Relaxed structures: Mg3ZnSn2O8

One point defect at a time was put into Mg3ZnSn2O8: Mg vacancy (6-fold site); Zn-on-Sn antisite; Sn interstitial. The perfect cell has 28 atoms. Its lattice was held, and the atoms relaxed.

Mg3ZnSn2O8 (Imm2), relaxed in r2SCAN+D3(BJ)-ATM:
{"group": "Imm2", "cell": {"a": 6.011, "b": 6.21, "c": 8.572}, "sites": [["Mg", "2b", 0, 0.5, 0.2376], ["Mg", "4c", 0.2485, 0, 0.1246], ["O", "4c", 0.2334, 0, 0.8786], ["O", "4c", 0.2342, 0.5, 0.8704], ["O", "4d", 0, 0.2319, 0.111], ["O", "4d", 0, 0.2693, 0.6384], ["Sn", "4d", 0, 0.2496, 0.8754], ["Zn", "2a", 0, 0, 0.5155]]}

A neutral Mg vacancy (6-fold site) in Mg3ZnSn2O8 (Imm2), 28-atom cell, spin-polarized, relaxed in r2SCAN:
27
Lattice="0 -6.0268 0 -6.2178 0 0 0 0 -8.5917" pbc="T T T"
Zn -3.109 -3.072 -8.586
O 0 -4.628 -7.546
O -3.109 -1.412 -7.519
O 0 -1.375 -7.5
Sn -4.689 -0.021 -7.517
Sn -1.529 -0.021 -7.517
O -3.109 -4.656 -7.41
Mg 0 -3.003 -6.349
O -4.538 -0.009 -5.475
O -1.68 -0.009 -5.475
Mg -3.109 -4.506 -5.369
Mg -3.109 -1.511 -5.366
O -4.546 -2.994 -5.264
O -1.672 -2.994 -5.264
Zn 0 -0.018 -4.427
O -3.109 -4.374 -3.327
O 0 -4.412 -3.189
Sn -4.68 -2.988 -3.237
Sn -1.538 -2.988 -3.237
O -3.109 -1.606 -3.208
O 0 -1.628 -3.218
Mg -3.109 -5.949 -2.158
O -4.648 -3.281 -1.173
O -1.569 -3.281 -1.173
Mg 0 -4.546 -1.079
O -4.651 -5.783 -0.963
O -1.566 -5.783 -0.963

A neutral Mg vacancy (6-fold site) in Mg3ZnSn2O8 (Imm2), 28-atom cell, spin-polarized, relaxed in PBEsol:
27
Lattice="0 -6.0332 0 -6.2288 0 0 0 0 -8.6077" pbc="T T T"
O 0 -4.632 -7.56
O -3.114 -1.43 -7.526
O 0 -1.386 -7.507
Sn -4.697 -0.026 -7.536
Sn -1.532 -0.026 -7.536
O -3.114 -4.653 -7.433
Mg 0 -3.014 -6.347
O -4.546 -0.006 -5.484
O -1.682 -0.006 -5.484
Mg -3.114 -4.507 -5.38
Mg -3.114 -1.513 -5.373
O -4.552 -2.997 -5.269
O -1.677 -2.997 -5.269
Zn 0 -0.011 -4.449
O -3.114 -4.382 -3.33
O 0 -4.421 -3.198
Sn -4.687 -2.987 -3.236
Sn -1.542 -2.987 -3.236
O -3.114 -1.597 -3.221
O 0 -1.613 -3.231
Mg -3.114 -5.956 -2.147
O -4.661 -3.273 -1.177
O -1.568 -3.273 -1.177
Mg 0 -4.551 -1.079
O -4.671 -5.808 -0.963
O -1.558 -5.808 -0.963
Zn -3.114 -3.071 -0.019

A neutral Mg vacancy (6-fold site) in Mg3ZnSn2O8 (Imm2), 28-atom cell, spin-polarized, relaxed in r2SCAN+D3(BJ)-ATM:
27
Lattice="0 -6.0111 0 -6.2099 0 0 0 0 -8.5718" pbc="T T T"
Zn -3.105 -3.064 -8.565
O 0 -4.616 -7.53
O -3.105 -1.411 -7.499
O 0 -1.376 -7.488
Sn -4.683 -0.023 -7.501
Sn -1.527 -0.023 -7.501
O -3.105 -4.645 -7.394
Mg 0 -2.997 -6.335
O -4.532 -0.009 -5.461
O -1.678 -0.009 -5.461
Mg -3.105 -4.494 -5.357
Mg -3.105 -1.507 -5.354
O -4.541 -2.986 -5.253
O -1.669 -2.986 -5.253
Zn 0 -0.017 -4.415
O -3.105 -4.361 -3.319
O 0 -4.4 -3.181
Sn -4.675 -2.978 -3.228
Sn -1.535 -2.978 -3.228
O -3.105 -1.599 -3.202
O 0 -1.619 -3.204
Mg -3.105 -5.934 -2.154
O -4.644 -3.27 -1.167
O -1.566 -3.27 -1.167
Mg 0 -4.535 -1.076
O -4.647 -5.772 -0.965
O -1.563 -5.772 -0.965

A neutral Zn-on-Sn antisite in Mg3ZnSn2O8 (Imm2), 28-atom cell, spin-polarized, relaxed in r2SCAN:
28
Lattice="0 -6.0268 0 -6.2178 0 0 0 0 -8.5917" pbc="T T T"
O -0.003 -4.619 -7.552
O -0.003 -1.408 -7.552
O -3.104 -4.614 -7.47
O -3.104 -1.413 -7.47
Sn -4.667 0 -7.525
Sn -1.55 0 -7.526
Mg -6.189 -3.013 -6.318
O -4.545 0 -5.478
O -1.657 0 -5.484
Mg -3.086 -4.5 -5.321
O -4.524 -3.013 -5.254
Mg -3.086 -1.527 -5.321
O -1.636 -3.013 -5.213
Zn -0.007 0 -4.394
O -3.11 -4.413 -3.25
O -3.11 -1.613 -3.25
O -0.002 -4.42 -3.196
Sn -4.653 -3.013 -3.226
Zn -1.565 -3.013 -3.226
O -0.002 -1.607 -3.196
Mg -3.091 0 -2.053
O -4.813 -3.013 -1.184
O -1.469 -3.013 -1.223
Mg -0.034 -4.523 -1.113
Mg -0.034 -1.504 -1.113
O -4.779 0 -0.961
O -1.444 0 -0.951
Zn -3.128 -3.013 -0.166

A neutral Zn-on-Sn antisite in Mg3ZnSn2O8 (Imm2), 28-atom cell, spin-polarized, relaxed in PBEsol:
28
Lattice="0 -6.0332 0 -6.2288 0 0 0 0 -8.6077" pbc="T T T"
O -0.005 -4.619 -7.572
O -0.005 -1.414 -7.572
O -3.109 -4.61 -7.482
O -3.109 -1.423 -7.482
Sn -4.677 0 -7.539
Sn -1.552 0 -7.538
Mg -6.2 -3.017 -6.324
O -4.555 0 -5.486
O -1.653 0 -5.488
Mg -3.085 -4.504 -5.325
O -4.527 -3.017 -5.273
Mg -3.085 -1.529 -5.325
O -1.637 -3.017 -5.217
Zn 0 0 -4.395
O -3.12 -4.421 -3.258
O -3.12 -1.612 -3.258
O -6.228 -4.431 -3.203
Sn -4.661 -3.017 -3.234
Zn -1.57 -3.017 -3.232
O -6.228 -1.603 -3.203
Mg -3.107 0 -2.062
O -4.822 -3.017 -1.177
O -1.483 -3.017 -1.23
Mg -0.03 -4.528 -1.119
Mg -0.03 -1.505 -1.119
O -4.791 0 -0.962
O -1.451 0 -0.957
Zn -3.134 -3.017 -0.172

A neutral Zn-on-Sn antisite in Mg3ZnSn2O8 (Imm2), 28-atom cell, spin-polarized, relaxed in r2SCAN+D3(BJ)-ATM:
28
Lattice="0 -6.0111 0 -6.2099 0 0 0 0 -8.5718" pbc="T T T"
O -3.1 -4.6 -7.452
O -0.003 -4.605 -7.535
O -3.1 -1.411 -7.452
O -0.003 -1.406 -7.535
Sn -4.661 0 -7.508
Sn -1.548 0 -7.508
Mg -6.18 -3.006 -6.303
O -4.54 0 -5.463
O -1.655 0 -5.469
Mg -3.081 -4.488 -5.309
Mg -3.081 -1.523 -5.309
O -4.518 -3.006 -5.244
O -1.634 -3.006 -5.203
Zn -0.008 0 -4.383
O -3.105 -4.403 -3.243
O -0.004 -4.409 -3.189
Sn -4.646 -3.006 -3.218
Zn -1.563 -3.006 -3.218
O -3.105 -1.608 -3.243
O -0.004 -1.603 -3.189
Mg -3.087 0 -2.049
O -4.808 -3.006 -1.179
O -1.467 -3.006 -1.219
Mg -0.034 -4.511 -1.11
Mg -0.034 -1.501 -1.11
O -4.773 0 -0.962
O -1.443 0 -0.951
Zn -3.124 -3.006 -0.166

A neutral Sn interstitial in Mg3ZnSn2O8 (Imm2), 28-atom cell, relaxed in r2SCAN:
29
Lattice="0 -6.0268 0 -6.2178 0 0 0 0 -8.5917" pbc="T T T"
O -3.034 -4.631 -7.484
O -3.034 -1.403 -7.484
Sn -4.549 -0.004 -7.526
Sn -1.492 -0.004 -7.454
O -6.119 -4.666 -7.413
O -6.118 -1.368 -7.412
Mg -0.1 -3.017 -6.377
O -4.38 -0.003 -5.501
O -1.657 -0.003 -5.457
Mg -3.148 -4.431 -5.44
O -1.769 -3.017 -5.398
Mg -3.148 -1.603 -5.44
O -4.687 -3.017 -5.318
Zn -6.097 -6.026 -4.804
O -3.321 -4.379 -3.379
O -3.321 -1.655 -3.378
Sn -4.876 -3.017 -3.293
Sn -1.695 -3.019 -3.231
O -5.868 -4.799 -3.089
O -5.868 -1.233 -3.091
Mg -4.317 -0.003 -2.738
Sn -1.543 -0.009 -2.743
O -4.7 -3.018 -1.189
Mg -6.064 -4.425 -0.859
O -1.279 -3.018 -0.874
Mg -6.063 -1.612 -0.855
O -4.714 -0.005 -0.876
O -1.124 -0.006 -0.789
Zn -3.026 -3.017 -0.142

A neutral Sn interstitial in Mg3ZnSn2O8 (Imm2), 28-atom cell, relaxed in PBEsol:
29
Lattice="0 -6.0332 0 -6.2288 0 0 0 0 -8.6077" pbc="T T T"
O -3.046 -4.627 -7.497
O -3.046 -1.414 -7.497
Sn -4.563 -0.004 -7.54
Sn -1.501 -0.004 -7.474
O -6.136 -4.667 -7.43
O -6.136 -1.374 -7.429
Mg -0.077 -3.021 -6.371
O -4.387 -0.004 -5.504
O -1.665 -0.004 -5.463
Mg -3.136 -4.437 -5.445
O -1.75 -3.021 -5.394
Mg -3.136 -1.604 -5.445
O -4.657 -3.02 -5.32
Zn -6.111 -0.004 -4.818
O -3.299 -4.418 -3.362
O -3.299 -1.623 -3.362
Sn -4.833 -3.02 -3.288
Sn -1.639 -3.021 -3.217
O -5.885 -4.781 -3.123
O -5.885 -1.26 -3.123
Sn -1.599 -0.005 -2.782
Mg -4.369 -0.004 -2.748
O -4.711 -3.021 -1.182
Mg -6.094 -4.435 -0.867
O -1.29 -3.021 -0.875
Mg -6.094 -1.606 -0.866
O -4.751 -0.004 -0.882
O -1.167 -0.004 -0.808
Zn -3.036 -3.021 -0.145

A neutral Sn interstitial in Mg3ZnSn2O8 (Imm2), 28-atom cell, relaxed in r2SCAN+D3(BJ)-ATM:
29
Lattice="0 -6.0111 0 -6.2099 0 0 0 0 -8.5718" pbc="T T T"
O -3.03 -4.617 -7.466
O -3.03 -1.402 -7.466
Sn -4.543 -0.004 -7.507
O -6.111 -4.653 -7.395
O -6.111 -1.366 -7.395
Sn -1.491 -0.004 -7.436
Mg -0.099 -3.009 -6.362
O -4.373 -0.004 -5.484
Mg -3.143 -4.419 -5.427
O -1.764 -3.009 -5.386
Mg -3.143 -1.6 -5.427
O -1.659 -0.004 -5.441
O -4.678 -3.01 -5.31
Zn -6.091 -0.003 -4.794
O -3.316 -4.368 -3.369
O -3.316 -1.651 -3.369
Sn -4.872 -3.009 -3.287
Sn -1.691 -3.01 -3.218
O -5.861 -4.788 -3.083
O -5.861 -1.23 -3.083
Mg -4.312 -0.004 -2.736
Sn -1.547 -0.005 -2.739
O -4.694 -3.01 -1.185
Mg -6.055 -4.414 -0.858
O -1.278 -3.01 -0.872
Mg -6.055 -1.605 -0.857
O -4.704 -0.004 -0.876
O -1.123 -0.004 -0.789
Zn -3.024 -3.009 -0.142
